Relaxed structures: LaYAl2

Films of LaYAl2 with (110) faces were cut to different thicknesses. Each has the bulk's composition, and bare surfaces. Indices refer to the conventional cell of the ordered crystal (P4/mmm). The in-plane lattice was held at the bulk's, and all atoms relaxed.

LaYAl2 (P4/mmm), relaxed in r2SCAN+rVV10:
{"group": "P4/mmm", "cell": {"a": 3.7, "c": 7.375}, "sites": [["Al", "2h", 0.5, 0.5, 0.2749], ["La", "1a", 0, 0, 0], ["Y", "1b", 0, 0, 0.5]]}

The (110) surface of LaYAl2 (P4/mmm), 5.2 Å film, relaxed in r2SCAN:
8
Lattice="7.392 0 0 0 5.2544 0 0 0 15.5811" pbc="T T F"
Y 3.696 2.627 6.105
La 0 2.627 6.232
Al 2.126 0 6.822
Al 5.266 0 6.822
Al 2.126 2.627 8.759
Al 5.266 2.627 8.759
La 0 0 9.349
Y 3.696 0 9.476

The (110) surface of LaYAl2 (P4/mmm), 5.2 Å film, relaxed in PBEsol:
8
Lattice="7.3528 0 0 0 5.1637 0 0 0 15.5811" pbc="T T F"
Y 3.676 2.582 6.114
La 0 2.582 6.242
Al 2.095 0 6.852
Al 5.258 0 6.852
Al 2.095 2.582 8.729
Al 5.258 2.582 8.729
La 0 0 9.339
Y 3.676 0 9.467

The (110) surface of LaYAl2 (P4/mmm), 5.2 Å film, relaxed in r2SCAN+rVV10:
8
Lattice="7.3707 0 0 0 5.2346 0 0 0 15.5811" pbc="T T F"
Y 3.685 2.617 6.103
La 0 2.617 6.224
Al 2.112 0 6.831
Al 5.258 0 6.831
Al 2.112 2.617 8.75
Al 5.258 2.617 8.75
La 0 0 9.357
Y 3.685 0 9.478

The (110) surface of LaYAl2 (P4/mmm), 10.3 Å film, relaxed in r2SCAN:
16
Lattice="7.392 0 0 0 5.2544 0 0 0 20.7432" pbc="T T F"
Y 3.696 2.627 6.084
La 0 2.627 6.257
Al 2.097 0 6.678
Al 5.295 0 6.678
Al 2.092 2.627 8.708
Al 5.3 2.627 8.708
La 0 0 9.311
Y 3.696 0 9.314
La 0 2.627 11.433
Y 3.696 2.627 11.429
Al 2.092 0 12.036
Al 5.3 0 12.036
Al 2.097 2.627 14.066
Al 5.295 2.627 14.066
La 0 0 14.486
Y 3.696 0 14.66

The (110) surface of LaYAl2 (P4/mmm), 10.3 Å film, relaxed in PBEsol:
16
Lattice="7.3528 0 0 0 5.1637 0 0 0 20.7432" pbc="T T F"
Y 3.676 2.582 6.136
La 0 2.582 6.298
Al 2.059 0 6.755
Al 5.293 0 6.755
Al 2.056 2.582 8.712
Al 5.297 2.582 8.712
La 0 0 9.345
Y 3.676 0 9.348
La 0 2.582 11.399
Y 3.676 2.582 11.396
Al 2.056 0 12.032
Al 5.297 0 12.032
Al 2.059 2.582 13.988
Al 5.293 2.582 13.988
La 0 0 14.445
Y 3.676 0 14.607

The (110) surface of LaYAl2 (P4/mmm), 10.3 Å film, relaxed in r2SCAN+rVV10:
16
Lattice="7.3707 0 0 0 5.2346 0 0 0 20.7432" pbc="T T F"
Y 3.685 2.617 6.081
La 0 2.617 6.255
Al 2.084 0 6.696
Al 5.287 0 6.696
Al 2.084 2.617 8.699
Al 5.287 2.617 8.699
La 0 0 9.326
Y 3.685 0 9.325
La 0 2.617 11.417
Y 3.685 2.617 11.418
Al 2.084 0 12.044
Al 5.287 0 12.044
Al 2.084 2.617 14.047
Al 5.287 2.617 14.047
La 0 0 14.488
Y 3.685 0 14.662

The (110) surface of LaYAl2 (P4/mmm), 15.5 Å film, relaxed in r2SCAN:
24
Lattice="7.392 0 0 0 5.2544 0 0 0 25.9054" pbc="T T F"
Y 3.696 2.627 6.026
La 0 2.627 6.221
Al 2.137 0 6.572
Al 5.255 0 6.572
Al 2.119 2.627 8.696
Al 5.273 2.627 8.696
La 0 0 9.152
Y 3.696 0 9.239
La 0 2.627 11.421
Y 3.696 2.627 11.467
Al 2 0 11.869
Al 5.392 0 11.869
Al 2 2.627 14.036
Al 5.392 2.627 14.036
Y 3.696 0 14.438
La 0 0 14.484
Y 3.696 2.627 16.666
La 0 2.627 16.753
Al 2.119 0 17.209
Al 5.273 0 17.209
Al 2.137 2.627 19.334
Al 5.255 2.627 19.334
La 0 0 19.685
Y 3.696 0 19.879

The (110) surface of LaYAl2 (P4/mmm), 15.5 Å film, relaxed in PBEsol:
24
Lattice="7.3528 0 0 0 5.1637 0 0 0 25.9054" pbc="T T F"
Y 3.676 2.582 6.141
La 0 2.582 6.303
Al 2.096 0 6.698
Al 5.257 0 6.698
Al 2.074 2.582 8.754
Al 5.278 2.582 8.754
La 0 0 9.221
Y 3.676 0 9.311
La 0 2.582 11.438
Y 3.676 2.582 11.486
Al 1.969 0 11.899
Al 5.383 0 11.899
Al 1.969 2.582 14.006
Al 5.383 2.582 14.006
Y 3.676 0 14.42
La 0 0 14.467
Y 3.676 2.582 16.594
La 0 2.582 16.685
Al 2.074 0 17.151
Al 5.278 0 17.151
Al 2.096 2.582 19.207
Al 5.257 2.582 19.207
La 0 0 19.602
Y 3.676 0 19.765

The (110) surface of LaYAl2 (P4/mmm), 15.5 Å film, relaxed in r2SCAN+rVV10:
24
Lattice="7.3707 0 0 0 5.2346 0 0 0 25.9054" pbc="T T F"
Y 3.685 2.617 6.032
La 0 2.617 6.229
Al 2.124 0 6.598
Al 5.246 0 6.598
Al 2.112 2.617 8.698
Al 5.259 2.617 8.698
La 0 0 9.173
Y 3.685 0 9.256
La 0 2.617 11.416
Y 3.685 2.617 11.464
Al 1.991 0 11.882
Al 5.38 0 11.882
Al 1.991 2.617 14.023
Al 5.38 2.617 14.023
Y 3.685 0 14.441
La 0 0 14.489
Y 3.685 2.617 16.65
La 0 2.617 16.732
Al 2.112 0 17.207
Al 5.259 0 17.207
Al 2.124 2.617 19.307
Al 5.246 2.617 19.307
La 0 0 19.676
Y 3.685 0 19.873

The (110) surface of LaYAl2 (P4/mmm), 20.6 Å film, relaxed in r2SCAN:
32
Lattice="7.392 0 0 0 5.2544 0 0 0 31.0675" pbc="T T F"
Y 3.696 2.627 5.983
La 0 2.627 6.158
Al 2.122 0 6.503
Al 5.27 0 6.503
Al 2.105 2.627 8.647
Al 5.287 2.627 8.647
La 0 0 9.105
Y 3.696 0 9.154
La 0 2.627 11.396
Y 3.696 2.627 11.415
Al 2.035 0 11.785
Al 5.357 0 11.785
Al 2.024 2.627 14.016
Al 5.368 2.627 14.016
La 0 0 14.344
Y 3.696 0 14.382
La 0 2.627 16.723
Y 3.696 2.627 16.685
Al 2.024 0 17.052
Al 5.368 0 17.052
Al 2.035 2.627 19.283
Al 5.357 2.627 19.283
La 0 0 19.672
Y 3.696 0 19.652
Y 3.696 2.627 21.914
La 0 2.627 21.963
Al 2.105 0 22.42
Al 5.287 0 22.42
Al 2.122 2.627 24.564
Al 5.27 2.627 24.564
La 0 0 24.909
Y 3.696 0 25.085

The (110) surface of LaYAl2 (P4/mmm), 20.6 Å film, relaxed in PBEsol:
32
Lattice="7.3528 0 0 0 5.1637 0 0 0 31.0675" pbc="T T F"
Y 3.676 2.582 6.15
La 0 2.582 6.291
Al 2.078 0 6.676
Al 5.275 0 6.676
Al 2.058 2.582 8.755
Al 5.295 2.582 8.755
La 0 0 9.22
Y 3.676 0 9.271
La 0 2.582 11.458
Y 3.676 2.582 11.481
Al 2.002 0 11.857
Al 5.351 0 11.857
Al 1.992 2.582 14.033
Al 5.361 2.582 14.033
La 0 0 14.369
Y 3.676 0 14.402
La 0 2.582 16.698
Y 3.676 2.582 16.666
Al 1.992 0 17.034
Al 5.361 0 17.034
Al 2.002 2.582 19.211
Al 5.351 2.582 19.211
La 0 0 19.61
Y 3.676 0 19.587
La 0 2.582 21.848
Y 3.676 2.582 21.797
Al 2.058 0 22.313
Al 5.295 0 22.313
Al 2.078 2.582 24.391
Al 5.275 2.582 24.391
La 0 0 24.776
Y 3.676 0 24.918

The (110) surface of LaYAl2 (P4/mmm), 20.6 Å film, relaxed in r2SCAN+rVV10:
32
Lattice="7.3707 0 0 0 5.2346 0 0 0 31.0675" pbc="T T F"
Y 3.685 2.617 5.997
La 0 2.617 6.176
Al 2.108 0 6.539
Al 5.262 0 6.539
Al 2.098 2.617 8.658
Al 5.273 2.617 8.658
La 0 0 9.136
Y 3.685 0 9.179
La 0 2.617 11.398
Y 3.685 2.617 11.421
Al 2.027 0 11.806
Al 5.343 0 11.806
Al 2.014 2.617 14.011
Al 5.356 2.617 14.011
La 0 0 14.356
Y 3.685 0 14.394
La 0 2.617 16.711
Y 3.685 2.617 16.674
Al 2.014 0 17.057
Al 5.356 0 17.057
Al 2.027 2.617 19.261
Al 5.343 2.617 19.261
Y 3.685 0 19.646
La 0 0 19.67
La 0 2.617 21.932
Y 3.685 2.617 21.889
Al 2.098 0 22.41
Al 5.273 0 22.41
Al 2.108 2.617 24.528
Al 5.262 2.617 24.528
La 0 0 24.891
Y 3.685 0 25.07
